Relaxed structures: Mg2ZnO3

Biaxial strain was applied to Mg2ZnO3 in the (001) plane. Positive strain is tensile. The atoms and the rest of the lattice relaxed, so that the only stress is the imposed one.

Mg2ZnO3 (I4/mmm), relaxed in PBE+D3(BJ) (VASP):
{"group": "I4/mmm", "cell": {"a": 2.999, "c": 12.694}, "sites": [["Mg", "4e", 0, 0, 0.3342], ["O", "2b", 0, 0, 0.5], ["O", "4e", 0, 0, 0.1687], ["Zn", "2a", 0, 0, 0]]}

Mg2ZnO3 (I4/mmm), +0.75% biaxial strain in the (001) plane, relaxed in PBEsol (Quantum ESPRESSO):
{"group": "I4/mmm", "cell": {"a": 3.019, "c": 12.606}, "sites": [["Mg", "4e", 0, 0, 0.3346], ["O", "2b", 0, 0, 0.5], ["O", "4e", 0, 0, 0.168], ["Zn", "2a", 0, 0, 0]]}

Mg2ZnO3 (I4/mmm), +0.75% biaxial strain in the (001) plane, relaxed in PBE+D3(BJ) (VASP):
{"group": "I4/mmm", "cell": {"a": 3.022, "c": 12.623}, "sites": [["Mg", "4e", 0, 0, 0.3344], ["O", "2b", 0, 0, 0.5], ["O", "4e", 0, 0, 0.1686], ["Zn", "2a", 0, 0, 0]]}

Mg2ZnO3 (I4/mmm), +1.5% biaxial strain in the (001) plane, relaxed in PBEsol (Quantum ESPRESSO):
{"group": "I4/mmm", "cell": {"a": 3.041, "c": 12.535}, "sites": [["Mg", "4e", 0, 0, 0.3347], ["O", "2b", 0, 0, 0.5], ["O", "4e", 0, 0, 0.1679], ["Zn", "2a", 0, 0, 0]]}

Mg2ZnO3 (I4/mmm), +1.5% biaxial strain in the (001) plane, relaxed in PBE+D3(BJ) (VASP):
{"group": "I4/mmm", "cell": {"a": 3.044, "c": 12.556}, "sites": [["Mg", "4e", 0, 0, 0.3345], ["O", "2b", 0, 0, 0.5], ["O", "4e", 0, 0, 0.1685], ["Zn", "2a", 0, 0, 0]]}

Mg2ZnO3 (I4/mmm), +2.25% biaxial strain in the (001) plane, relaxed in PBEsol (Quantum ESPRESSO):
{"group": "I4/mmm", "cell": {"a": 3.064, "c": 12.468}, "sites": [["Mg", "4e", 0, 0, 0.3348], ["O", "2b", 0, 0, 0.5], ["O", "4e", 0, 0, 0.1678], ["Zn", "2a", 0, 0, 0]]}

Mg2ZnO3 (I4/mmm), +2.25% biaxial strain in the (001) plane, relaxed in PBE+D3(BJ) (VASP):
{"group": "I4/mmm", "cell": {"a": 3.067, "c": 12.492}, "sites": [["Mg", "4e", 0, 0, 0.3346], ["O", "2b", 0, 0, 0.5], ["O", "4e", 0, 0, 0.1684], ["Zn", "2a", 0, 0, 0]]}

Mg2ZnO3 (I4/mmm), +2.25% biaxial strain in the (001) plane, other dimensions held, relaxed in PBEsol (Quantum ESPRESSO):
{"group": "I4/mmm", "cell": {"a": 3.064, "c": 12.681}, "sites": [["Mg", "4e", 0, 0, 0.3348], ["O", "2b", 0, 0, 0.5], ["O", "4e", 0, 0, 0.1677], ["Zn", "2a", 0, 0, 0]]}

Mg2ZnO3 (I4/mmm), +2.25% biaxial strain in the (001) plane, other dimensions held, relaxed in PBE+D3(BJ) (VASP):
{"group": "I4/mmm", "cell": {"a": 3.067, "c": 12.693}, "sites": [["Mg", "4e", 0, 0, 0.3345], ["O", "2b", 0, 0, 0.5], ["O", "4e", 0, 0, 0.1684], ["Zn", "2a", 0, 0, 0]]}
